Relaxed structures: Au5Cu2

Films of Au5Cu2 were cut with (001), (100) or (110) faces. Each has the bulk's composition, and bare surfaces. Indices refer to the conventional cell of the ordered crystal (C2/c). On the hexagonal axes of the simpler crystal in which Cu and Au aren't told apart, (001) is of the type {11-23}, (100) is of the type {11-24} and (110) is of the type {31-42}. The in-plane lattice was held at the bulk's, and all atoms relaxed.

Au5Cu2 (C2/c), relaxed in PBEsol:
{"group": "C2/c", "cell": {"a": 12.667, "b": 4.73, "c": 7.283, "beta": 93.91}, "sites": [["Au", "4e", 0, 0.299, 0.75], ["Au", "8f", 0.1313, 0.3171, 0.4591], ["Au", "8f", 0.2152, 0.172, 0.8221], ["Cu", "8f", 0.0722, 0.1826, 0.1059]]}

The (001) surface of Au5Cu2 (C2/c), 10.8 Å film, relaxed in r2SCAN (doubtful: the cells may differ in a second way, such as a distortion that only some of them made, so their differences needn't come from the stated change):
21
Lattice="4.7708 0 0 -2.3854 6.4125 0 0 0 23.2441" pbc="T T F"
Au 3.549 1.922 6.779
Au 1.164 3.289 7.169
Cu 1.164 5.823 7.324
Au 1.165 0.608 7.586
Au -1.222 4.382 8.126
Cu 3.563 1.074 9.177
Au 1.163 4.753 9.685
Au 1.175 1.908 10.182
Cu -1.228 5.812 10.446
Au 3.559 3.218 10.829
Au 3.539 0.342 11.622
Au 1.174 3.878 12.415
Cu 1.157 1.284 12.798
Au -1.21 5.188 13.062
Au 3.548 2.343 13.559
Cu 1.178 6.022 14.067
Au 1.163 2.714 15.118
Au 1.165 0.076 15.658
Cu 3.55 1.273 15.92
Au -1.222 3.808 16.075
Au 1.164 5.174 16.465

The (001) surface of Au5Cu2 (C2/c), 10.8 Å film, relaxed in PBEsol (doubtful: the cells may differ in a second way, such as a distortion that only some of them made, so their differences needn't come from the stated change):
21
Lattice="4.73 0 0 -2.365 6.3334 0 0 0 23.2441" pbc="T T F"
Au 3.519 1.84 6.771
Au 1.154 3.169 7.237
Cu 1.154 5.692 7.328
Au 1.154 0.52 7.667
Au -1.21 4.229 8.192
Cu 3.529 1.057 9.173
Au 1.155 4.693 9.688
Au 1.162 1.898 10.172
Cu -1.214 5.74 10.461
Au 3.526 3.164 10.868
Au 3.515 0.338 11.622
Au 1.161 3.845 12.376
Cu 1.151 1.269 12.783
Au -1.203 5.111 13.072
Au 3.52 2.316 13.556
Cu 1.164 5.951 14.071
Au 1.155 2.78 15.052
Au 1.154 0.155 15.577
Cu 3.519 1.317 15.916
Au -1.211 3.84 16.007
Au 1.154 5.169 16.473

The (100) surface of Au5Cu2 (C2/c), 12.6 Å film, relaxed in r2SCAN:
28
Lattice="7.3314 0 0 0 4.7708 0 0 0 24.7123" pbc="T T F"
Au 2.575 1.658 6.567
Au 6.24 3.112 6.567
Au 0.012 0.783 7.407
Au 3.678 3.988 7.407
Cu 4.775 1.561 8.208
Cu 1.109 3.209 8.208
Au 2.2 0.894 9.177
Au 5.866 3.877 9.177
Cu 7.002 1.51 10.073
Cu 3.336 3.261 10.073
Au 4.467 0.924 10.811
Au 0.801 3.847 10.811
Au 1.872 1.535 11.908
Au 5.537 3.236 11.908
Au 6.646 0.851 12.805
Au 2.98 3.92 12.805
Au 4.051 1.461 13.901
Au 0.385 3.309 13.901
Cu 1.515 0.876 14.64
Cu 5.181 3.895 14.64
Au 6.317 1.491 15.535
Au 2.651 3.28 15.535
Cu 3.743 0.824 16.505
Cu 0.077 3.947 16.505
Au 1.174 1.602 17.305
Au 4.84 3.168 17.305
Au 5.943 0.727 18.145
Au 2.277 4.044 18.145

The (100) surface of Au5Cu2 (C2/c), 12.6 Å film, relaxed in PBEsol:
28
Lattice="7.2823 0 0 0 4.73 0 0 0 24.7123" pbc="T T F"
Au 2.557 1.642 6.634
Au 6.198 3.088 6.634
Au 0.018 0.775 7.456
Au 3.659 3.955 7.456
Cu 4.748 1.552 8.272
Cu 1.107 3.178 8.272
Au 2.184 0.867 9.214
Au 5.826 3.863 9.214
Cu 6.943 1.515 10.09
Cu 3.302 3.215 10.09
Au 4.42 0.892 10.856
Au 0.779 3.838 10.856
Au 1.854 1.538 11.913
Au 5.496 3.192 11.913
Au 6.606 0.827 12.799
Au 2.965 3.903 12.799
Au 4.04 1.473 13.856
Au 0.399 3.257 13.856
Cu 1.517 0.85 14.622
Cu 5.159 3.88 14.622
Au 6.276 1.498 15.498
Au 2.635 3.232 15.498
Cu 3.712 0.813 16.44
Cu 0.071 3.917 16.44
Au 1.16 1.59 17.256
Au 4.802 3.14 17.256
Au 5.903 0.723 18.078
Au 2.262 4.007 18.078

The (110) surface of Au5Cu2 (C2/c), 8.9 Å film, relaxed in r2SCAN:
28
Lattice="7.3314 -0.0184 0 -0.4123 6.8292 0 0 0 21.52" pbc="T T F"
Au 6.845 2.622 6.861
Au 2.223 3.839 6.901
Au 1.754 1.189 7.36
Cu 4.305 2.152 7.554
Au 3.491 6.372 7.663
Cu 6.427 0.409 8.08
Au 5.566 4.627 8.085
Au 0.822 5.596 8.535
Cu 0.716 2.96 9.153
Au 3.231 3.843 9.44
Cu 2.994 1.133 9.689
Au 5.548 2.27 9.877
Au 4.759 6.233 10.283
Au 0.438 0.641 10.494
Au 6.881 4.489 11.026
Au 2.147 5.726 11.237
Au 1.771 2.86 11.643
Cu 4.325 3.997 11.831
Au 4.087 1.287 12.08
Cu 6.603 2.17 12.367
Au 6.085 6.363 12.985
Au 1.753 0.503 13.435
Cu 0.892 4.721 13.44
Au 3.415 5.587 13.857
Cu 3.013 2.978 13.966
Au 5.564 3.941 14.16
Au 5.095 1.291 14.619
Au 0.474 2.508 14.658

The (110) surface of Au5Cu2 (C2/c), 8.9 Å film, relaxed in PBEsol:
28
Lattice="7.2823 -0.0209 0 -0.4121 6.748 0 0 0 21.52" pbc="T T F"
Au 6.834 2.61 6.867
Au 2.215 3.8 6.915
Au 1.769 1.169 7.366
Cu 4.304 2.128 7.57
Au 3.494 6.275 7.702
Cu 6.425 0.418 8.109
Au 5.579 4.56 8.164
Au 0.863 5.536 8.577
Cu 0.718 2.899 9.155
Au 3.217 3.806 9.431
Cu 2.962 1.12 9.696
Au 5.502 2.235 9.896
Au 4.721 6.169 10.287
Au 0.429 0.623 10.525
Au 6.838 4.443 10.995
Au 2.135 5.644 11.233
Au 1.765 2.831 11.624
Cu 4.306 3.946 11.824
Au 4.051 1.26 12.089
Cu 6.55 2.167 12.365
Au 5.993 6.277 12.943
Au 1.689 0.505 13.356
Cu 0.843 4.648 13.411
Au 3.361 5.539 13.818
Cu 2.964 2.937 13.95
Au 5.499 3.897 14.154
Au 5.053 1.266 14.605
Au 0.434 2.456 14.653
